Relaxed structures: Hf2GeSiO8

In Hf2GeSiO8, a fraction x of the Hf atoms was replaced by Zr. Every composition used one cell of 12 atoms with 2 of these sites, and the atoms and the lattice relaxed.

HfZrGeSiO8 (I-4), relaxed in PBE (VASP):
{"group": "I-4", "cell": {"a": 4.831, "c": 10.61}, "sites": [["Ge", "2a", 0, 0, 0], ["Hf", "2c", 0, 0.5, 0.25], ["O", "8g", 0.167, 0.277, 0.0816], ["O", "8g", 0.1677, 0.7513, 0.6726], ["Si", "2d", 0, 0.5, 0.75], ["Zr", "2b", 0, 0, 0.5]]}
